Relaxed structures: Mg3Hf2TaN6

One point defect at a time was put into Mg3Hf2TaN6: Hf-on-Mg antisite (site 1 of 2); Mg vacancy (site 2 of 2); Mg-on-Hf antisite. The perfect cell has 36 atoms. Its lattice was held, and the atoms relaxed.

Mg3Hf2TaN6 (C2/m), relaxed in PBEsol:
{"group": "C2/m", "cell": {"a": 13.614, "b": 3.122, "c": 6.263, "beta": 103.24}, "sites": [["Hf", "4i", 0.1661, 0.5, 0.8327], ["Mg", "2a", 0, 0, 0], ["Mg", "4i", 0.1663, 0.5, 0.3318], ["N", "4i", 0.0006, 0.5, 0.7386], ["N", "4i", 0.1609, 0, 0.5829], ["N", "4i", 0.1681, 0, 0.0778], ["Ta", "2c", 0, 0, 0.5]]}

Mg3Hf2TaN6 (C2/m), relaxed in r2SCAN+rVV10:
{"group": "C2/m", "cell": {"a": 13.624, "b": 3.126, "c": 6.265, "beta": 103.15}, "sites": [["Hf", "4i", 0.166, 0.5, 0.8328], ["Mg", "2a", 0, 0, 0], ["Mg", "4i", 0.1661, 0.5, 0.3319], ["N", "4i", 0.0006, 0.5, 0.7393], ["N", "4i", 0.1611, 0, 0.5827], ["N", "4i", 0.168, 0, 0.0779], ["Ta", "2c", 0, 0, 0.5]]}

A neutral Hf-on-Mg antisite (site 1 of 2) in Mg3Hf2TaN6 (C2/m), 36-atom cell, relaxed in r2SCAN:
{"group": "P-1", "cell": {"a": 7.018, "b": 8.289, "c": 8.289, "alpha": 110.93, "beta": 94.88, "gamma": 114.9}, "sites": [["Hf", "1a", 0, 0, 0], ["Hf", "2i", 0.1667, 0.3907, 0.7229], ["Hf", "2i", 0.1708, 0.7224, 0.0559], ["Hf", "2i", 0.1718, 0.0585, 0.3903], ["Mg", "2i", 0.0008, 0.6627, 0.6623], ["Mg", "2i", 0.3307, 0.7757, 0.4464], ["Mg", "2i", 0.3344, 0.1107, 0.7733], ["Mg", "2i", 0.3359, 0.4476, 0.1135], ["N", "2i", 0.0765, 0.8606, 0.5235], ["N", "2i", 0.0771, 0.5274, 0.1918], ["N", "2i", 0.0802, 0.1942, 0.8588], ["N", "2i", 0.2449, 0.9138, 0.9114], ["N", "2i", 0.258, 0.2552, 0.2546], ["N", "2i", 0.2615, 0.5828, 0.5858], ["N", "2i", 0.4163, 0.9768, 0.3008], ["N", "2i", 0.4167, 0.3111, 0.6333], ["N", "2i", 0.4178, 0.6436, 0.9683], ["Ta", "1h", 0.5, 0.5, 0.5], ["Ta", "2i", 0.4993, 0.8439, 0.8454]]}

A neutral Hf-on-Mg antisite (site 1 of 2) in Mg3Hf2TaN6 (C2/m), 36-atom cell, relaxed in PBEsol:
{"group": "P-1", "cell": {"a": 6.998, "b": 8.262, "c": 8.262, "alpha": 110.95, "beta": 94.82, "gamma": 114.94}, "sites": [["Hf", "1a", 0, 0, 0], ["Hf", "2i", 0.1667, 0.3898, 0.7229], ["Hf", "2i", 0.1699, 0.7223, 0.0555], ["Hf", "2i", 0.171, 0.0584, 0.3903], ["Mg", "2i", 0.0004, 0.6626, 0.6624], ["Mg", "2i", 0.3309, 0.7762, 0.4456], ["Mg", "2i", 0.3344, 0.1106, 0.7735], ["Mg", "2i", 0.3356, 0.4482, 0.1131], ["N", "2i", 0.0767, 0.8604, 0.524], ["N", "2i", 0.0775, 0.5272, 0.1917], ["N", "2i", 0.0805, 0.1943, 0.8593], ["N", "2i", 0.2498, 0.9155, 0.9133], ["N", "2i", 0.2581, 0.255, 0.2538], ["N", "2i", 0.2615, 0.5844, 0.5868], ["N", "2i", 0.4165, 0.9772, 0.3006], ["N", "2i", 0.417, 0.311, 0.6339], ["N", "2i", 0.4186, 0.6443, 0.9681], ["Ta", "1h", 0.5, 0.5, 0.5], ["Ta", "2i", 0.4992, 0.8392, 0.8406]]}

A neutral Mg vacancy (site 2 of 2) in Mg3Hf2TaN6 (C2/m), 36-atom cell, relaxed in r2SCAN:
35
Lattice="-1.4353 3.1327 6.1137 -6.8286 4.6991 -0.0045 -6.8286 -4.6991 -0.0045" pbc="T T T"
Mg -6.824 1.566 0.004
N -4.625 1.566 0.446
N -4.643 -1.569 0.461
N -11.469 0.004 0.481
Hf -2.474 1.565 0.923
Hf -9.351 3.139 1.01
Hf -9.394 -0.002 1.078
N -7.222 -3.144 1.593
N -7.232 0.006 1.64
N -7.223 3.134 1.62
Mg -5.034 0.004 2.024
Mg -11.882 1.564 2.037
Mg -5.035 3.131 2.036
N -9.555 -1.63 2.495
N -2.783 0.003 2.543
N -9.564 1.618 2.527
Ta -7.562 4.698 3.029
Ta -7.636 -1.538 3.082
Ta -7.638 1.539 3.085
N -5.451 1.576 3.567
N -12.286 3.12 3.565
N -5.595 4.702 3.552
Mg -3.218 1.602 4.07
Mg -10.05 3.098 4.108
N -7.782 -0.006 4.493
N -7.879 3.119 4.511
N -7.877 6.283 4.503
Hf -12.517 1.553 5.045
Hf -5.694 3.145 5.046
Hf -5.711 0.002 5.076
N -10.482 1.639 5.708
N -3.645 3.074 5.683
N -10.443 4.692 5.652
Mg -8.269 -1.555 6.075
Mg -8.278 1.558 6.094

A neutral Mg vacancy (site 2 of 2) in Mg3Hf2TaN6 (C2/m), 36-atom cell, relaxed in PBEsol:
35
Lattice="-1.4344 3.1217 6.0966 -6.8071 4.6825 -0.0003 -6.8071 -4.6825 -0.0003" pbc="T T T"
Mg -6.802 1.56 0.009
N -4.612 1.56 0.45
N -4.63 -1.564 0.461
N -11.436 0.004 0.483
Hf -2.469 1.559 0.928
Hf -9.322 3.126 1.015
Hf -9.363 -0.002 1.083
N -7.199 -3.132 1.598
N -7.209 0.005 1.637
N -7.201 3.123 1.62
Mg -5.017 0.003 2.019
Mg -11.837 1.555 2.041
Mg -5.013 3.124 2.035
N -9.533 -1.619 2.495
N -2.78 0.003 2.537
N -9.541 1.608 2.525
Ta -7.541 4.683 3.029
Ta -7.604 -1.534 3.075
Ta -7.605 1.537 3.079
N -5.57 4.685 3.547
N -5.441 1.569 3.558
N -12.253 3.111 3.56
Mg -3.214 1.596 4.061
Mg -10.025 3.087 4.1
N -7.769 -0.006 4.48
N -7.856 3.111 4.499
N -7.855 6.257 4.492
Hf -12.481 1.547 5.04
Hf -5.679 3.135 5.036
Hf -5.699 0.002 5.067
N -10.414 4.676 5.64
N -10.452 1.629 5.694
N -3.636 3.068 5.666
Mg -8.248 -1.549 6.063
Mg -8.258 1.55 6.079

A neutral Mg-on-Hf antisite in Mg3Hf2TaN6 (C2/m), 36-atom cell, relaxed in r2SCAN:
36
Lattice="-1.4353 3.1327 6.1137 -6.8286 4.6991 -0.0045 -6.8286 -4.6991 -0.0045" pbc="T T T"
Mg -6.856 -1.542 -0.001
Mg -6.854 1.545 0.008
N -11.525 0 0.441
N -4.635 -1.567 0.472
N -4.627 1.568 0.476
Mg -9.351 0 1.003
Hf -2.513 1.606 0.991
Hf -9.333 3.089 1.012
N -7.228 -3.126 1.612
N -7.195 -0.002 1.632
N -7.233 3.124 1.608
Mg -5.025 -0.003 2.042
Mg -11.851 1.548 2.017
Mg -5.029 3.154 2.013
N -2.759 -0.001 2.542
N -9.584 -1.591 2.566
N -9.582 1.593 2.563
Ta -7.599 -1.534 3.017
Ta -7.583 1.52 3.019
Ta -7.564 4.715 3.075
N -5.488 1.575 3.573
N -12.303 3.13 3.575
N -5.497 4.692 3.557
Mg -10.057 0.009 4.048
Mg -3.226 1.563 4.086
Mg -10.049 3.128 4.121
N -7.867 0.004 4.481
N -7.862 3.149 4.511
N -7.863 6.248 4.489
Hf -5.71 -0.029 5.119
Hf -12.55 1.605 5.114
Hf -5.745 3.121 5.079
N -10.456 1.531 5.609
N -3.626 3.135 5.642
N -10.457 4.733 5.611
Mg -1.436 3.131 6.11

A neutral Mg-on-Hf antisite in Mg3Hf2TaN6 (C2/m), 36-atom cell, relaxed in PBEsol:
36
Lattice="-1.4344 3.1217 6.0966 -6.8071 4.6825 -0.0003 -6.8071 -4.6825 -0.0003" pbc="T T T"
Mg -6.833 -1.539 0.003
Mg -6.832 1.54 0.012
N -11.49 0 0.447
N -4.622 -1.561 0.472
N -4.615 1.561 0.476
Mg -9.322 0 1.007
Hf -2.506 1.599 0.995
Hf -9.306 3.08 1.016
N -7.204 -3.116 1.615
N -7.174 -0.002 1.634
N -7.209 3.116 1.611
Mg -5.007 -0.003 2.038
Mg -11.809 1.543 2.019
Mg -5.008 3.142 2.011
N -2.757 -0.001 2.534
N -9.561 -1.586 2.563
N -9.558 1.588 2.56
Ta -7.57 -1.531 3.017
Ta -7.557 1.52 3.018
Ta -7.538 4.696 3.067
N -5.472 1.569 3.565
N -12.269 3.119 3.57
N -5.479 4.677 3.551
Mg -10.03 0.008 4.042
Mg -3.222 1.558 4.075
Mg -10.024 3.118 4.112
N -7.845 0.004 4.473
N -7.84 3.134 4.498
N -7.841 6.228 4.479
Hf -5.697 -0.027 5.107
Hf -12.515 1.597 5.106
Hf -5.729 3.112 5.069
N -10.426 1.525 5.599
N -3.617 3.124 5.628
N -10.426 4.716 5.6
Mg -1.437 3.12 6.092

A neutral Mg-on-Hf antisite in Mg3Hf2TaN6 (C2/m), 36-atom cell, relaxed in r2SCAN+rVV10:
36
Lattice="-1.4303 3.1264 6.0998 -6.8121 4.6896 -0.0061 -6.8121 -4.6896 -0.0061" pbc="T T T"
Mg -6.839 -1.54 -0.003
Mg -6.838 1.541 0.006
N -11.497 0 0.44
N -4.626 -1.563 0.471
N -4.618 1.564 0.475
Mg -9.327 0 0.998
Hf -2.507 1.603 0.99
Hf -9.311 3.083 1.007
N -7.208 -3.12 1.605
N -7.177 -0.001 1.624
N -7.213 3.119 1.601
Mg -5.012 -0.003 2.036
Mg -11.819 1.544 2.011
Mg -5.014 3.148 2.008
N -2.755 -0.001 2.536
N -9.564 -1.587 2.558
N -9.562 1.589 2.555
Ta -7.578 -1.531 3.01
Ta -7.563 1.518 3.011
Ta -7.544 4.705 3.065
N -5.48 4.683 3.547
N -5.471 1.572 3.562
N -12.272 3.124 3.562
Mg -10.033 0.008 4.036
Mg -3.219 1.56 4.076
Mg -10.025 3.122 4.109
N -7.849 0.004 4.472
N -7.843 3.141 4.5
N -7.845 6.236 4.479
Hf -5.696 -0.028 5.107
Hf -12.519 1.601 5.101
Hf -5.73 3.115 5.067
N -10.427 1.529 5.594
N -3.614 3.129 5.627
N -10.428 4.722 5.595
Mg -1.432 3.124 6.096
